Relaxed structures: PtSi

In PtSi, one Pt atom in 16 was replaced by In or Bi. All runs used one cell of 32 atoms, in which the atoms and the lattice relaxed.

In substituting for Pt in PtSi (Pnma), 1 in 16, relaxed in r2SCAN:
32
Lattice="-5.6839 0 -5.975 5.6644 0 -5.9566 5.6741 -7.2872 0.0092" pbc="T T T"
Si 1.812 -2.745 -11.445
Pt -0.056 -0.888 -10.77
Pt 2.782 -4.531 -10.042
Si 4.67 -6.376 -9.409
Si 6.565 -4.453 -8.484
Si 0.891 -1.012 -8.493
Si 0.996 -4.55 -8.448
In 8.528 -6.376 -7.876
Pt 2.921 -6.376 -7.754
Pt 2.843 -2.716 -7.786
Pt 5.804 -6.376 -7.145
Pt 0.017 -2.775 -7.109
Pt 5.691 -2.691 -7.099
Si 3.823 -4.534 -6.45
Si -1.851 -0.931 -6.459
Si 3.839 -1.007 -6.357
Si 1.823 -6.376 -5.478
Si 1.822 -2.72 -5.479
Si 7.463 -6.376 -5.34
Pt -0.034 -0.951 -4.854
Pt -0.046 -4.577 -4.804
Pt 5.64 -4.514 -4.844
Pt 2.759 -4.541 -4.159
Pt -2.915 -0.924 -4.168
Pt 2.792 -0.935 -4.076
Si 4.854 -6.376 -3.577
Si -1.039 -2.719 -3.477
Si 4.635 -2.747 -3.468
Si 1.006 -0.915 -2.482
Pt 2.853 -2.749 -1.82
Pt 5.74 -6.376 -1.211
Si 3.849 -4.459 -0.391

In substituting for Pt in PtSi (Pnma), 1 in 16, relaxed in PBEsol:
32
Lattice="-5.6412 0 -5.9454 5.6187 0 -5.9241 5.63 -7.2777 0.0106" pbc="T T T"
Si 1.796 -2.737 -11.371
Pt -0.027 -0.886 -10.724
Pt 2.784 -4.524 -9.977
Si 4.629 -6.368 -9.372
Si 0.986 -4.548 -8.389
Si 6.51 -4.44 -8.427
Si 0.88 -1.018 -8.438
In 8.424 -6.368 -7.844
Pt 2.793 -2.698 -7.754
Pt 2.862 -6.368 -7.726
Pt 5.72 -6.368 -7.096
Pt -0.012 -2.773 -7.061
Pt 5.618 -2.685 -7.05
Si 3.798 -4.525 -6.437
Si -1.832 -0.933 -6.448
Si 3.812 -0.988 -6.333
Si 1.81 -6.368 -5.442
Si 1.807 -2.721 -5.436
Si 7.408 -6.368 -5.301
Pt -0.016 -4.572 -4.789
Pt 5.619 -4.508 -4.827
Pt -0.011 -0.951 -4.837
Pt 2.772 -4.544 -4.127
Pt -2.858 -0.914 -4.138
Pt 2.795 -0.934 -4.043
Si 4.801 -6.368 -3.568
Si -1.032 -2.714 -3.472
Si 4.598 -2.745 -3.461
Si 0.998 -0.91 -2.454
Pt 2.804 -2.76 -1.819
Pt 5.658 -6.368 -1.184
Si 3.823 -4.47 -0.398

In substituting for Pt in PtSi (Pnma), 1 in 16, relaxed in HSE06:
32
Lattice="-5.6546 0 -5.954 5.6371 0 -5.9374 5.6459 -7.266 0.0083" pbc="T T T"
Si 1.808 -2.734 -11.401
Pt -0.046 -0.882 -10.739
Pt 2.78 -4.517 -9.996
Si 4.649 -6.358 -9.378
Si 0.884 -1.013 -8.458
Si 0.992 -4.541 -8.413
Si 6.53 -4.436 -8.45
In 8.475 -6.358 -7.854
Pt 2.823 -2.7 -7.77
Pt 2.893 -6.358 -7.739
Pt 5.76 -6.358 -7.109
Pt 0.011 -2.771 -7.077
Pt 5.657 -2.678 -7.068
Si 3.808 -4.519 -6.44
Si -1.838 -0.931 -6.448
Si 3.815 -0.998 -6.335
Si 1.817 -6.358 -5.46
Si 1.816 -2.716 -5.456
Si 7.435 -6.358 -5.317
Pt -0.037 -4.567 -4.793
Pt 5.626 -4.502 -4.839
Pt -0.02 -0.948 -4.848
Pt -2.889 -0.916 -4.151
Pt 2.757 -4.534 -4.143
Pt 2.789 -0.932 -4.05
Si 4.826 -6.358 -3.576
Si -1.034 -2.707 -3.475
Si 4.612 -2.743 -3.467
Si 1 -0.909 -2.468
Pt 2.832 -2.749 -1.824
Pt 5.7 -6.358 -1.2
Si 3.824 -4.451 -0.389

Bi substituting for Pt in PtSi (Pnma), 1 in 16, relaxed in r2SCAN:
32
Lattice="-5.8528 0 -5.9404 5.8356 0 -5.9241 5.8442 -7.3098 0.0082" pbc="T T T"
Si 1.81 -2.79 -11.43
Pt -0.091 -0.9 -10.716
Pt 2.816 -4.547 -10.061
Si 4.85 -6.396 -9.395
Si 1.071 -4.527 -8.396
Si 6.733 -4.48 -8.436
Si 0.889 -1.002 -8.445
Pt 3.12 -6.396 -7.761
Bi 9.055 -6.396 -7.818
Pt 2.902 -2.805 -7.766
Pt 5.984 -6.396 -7.091
Pt -0.015 -2.796 -7.077
Pt 5.829 -2.686 -7.069
Si 3.898 -4.568 -6.397
Si -1.946 -0.914 -6.405
Si -1.893 -4.32 -6.313
Si 3.951 -1.162 -6.305
Si 1.819 -2.692 -5.497
Si 1.97 -6.396 -5.377
Si 7.48 -6.396 -5.199
Pt -0.082 -4.583 -4.784
Pt 5.708 -4.501 -4.819
Pt -0.136 -0.981 -4.827
Pt 2.766 -4.424 -4.161
Pt -3.079 -1.058 -4.169
Pt 2.825 -0.936 -4.129
Si 5.33 -6.396 -3.472
Si -1.09 -2.75 -3.449
Si 4.754 -2.733 -3.441
Si 1.08 -0.955 -2.463
Pt 2.911 -2.678 -1.834
Pt 6.163 -6.396 -1.14

Bi substituting for Pt in PtSi (Pnma), 1 in 16, relaxed in PBEsol:
32
Lattice="-5.7155 0 -5.9303 5.723 0 -5.9378 5.7193 -7.3216 -0.0037" pbc="T T T"
Si 1.805 -2.791 -11.41
Pt -0.005 -0.885 -10.725
Pt 2.832 -4.547 -10.007
Si 4.745 -6.406 -9.41
Si 1.052 -4.548 -8.387
Si 6.618 -4.459 -8.442
Si 0.899 -1.032 -8.438
Pt 3.001 -6.406 -7.765
Bi 8.745 -6.406 -7.816
Pt 2.817 -2.751 -7.776
Pt 5.837 -6.406 -7.106
Pt -0.036 -2.803 -7.067
Pt 5.683 -2.688 -7.071
Si 3.854 -4.556 -6.452
Si -1.865 -0.935 -6.449
Si -1.837 -4.377 -6.297
Si 3.883 -1.114 -6.301
Si 1.801 -2.7 -5.476
Si 1.917 -6.406 -5.404
Si 7.382 -6.406 -5.197
Pt -0.009 -4.606 -4.791
Pt 5.663 -4.498 -4.844
Pt -0.056 -0.993 -4.841
Pt 2.794 -4.459 -4.188
Pt -2.926 -1.032 -4.184
Pt 2.828 -0.944 -4.073
Si 5.101 -6.406 -3.557
Si -1.062 -2.75 -3.464
Si 4.657 -2.741 -3.468
Si 1.048 -0.943 -2.453
Pt 2.814 -2.74 -1.842
Pt 5.93 -6.406 -1.177

Bi substituting for Pt in PtSi (Pnma), 1 in 16, relaxed in HSE06:
32
Lattice="-5.784 0 -5.9255 5.7896 0 -5.9314 5.7868 -7.2826 -0.003" pbc="T T T"
Si 1.827 -2.768 -11.417
Pt -0.032 -0.881 -10.714
Pt 2.824 -4.521 -10.038
Si 4.811 -6.372 -9.393
Si 1.071 -4.521 -8.393
Si 6.69 -4.452 -8.433
Si 0.903 -1.01 -8.43
Pt 3.062 -6.372 -7.776
Bi 8.923 -6.372 -7.797
Pt 2.879 -2.77 -7.772
Pt 5.916 -6.372 -7.088
Pt -0.005 -2.797 -7.064
Pt 5.782 -2.665 -7.067
Si 3.881 -4.546 -6.425
Si -1.905 -0.916 -6.422
Si -1.857 -4.319 -6.293
Si 3.93 -1.143 -6.296
Si 1.825 -2.694 -5.488
Si 1.942 -6.372 -5.396
Si 7.425 -6.372 -5.193
Pt -0.035 -4.581 -4.785
Pt 5.682 -4.484 -4.837
Pt -0.104 -0.978 -4.834
Pt 2.788 -4.435 -4.166
Pt -2.999 -1.027 -4.163
Pt 2.822 -0.941 -4.109
Si 5.205 -6.372 -3.511
Si -1.068 -2.745 -3.453
Si 4.718 -2.717 -3.456
Si 1.069 -0.941 -2.464
Pt 2.877 -2.692 -1.843
Pt 6.049 -6.372 -1.165
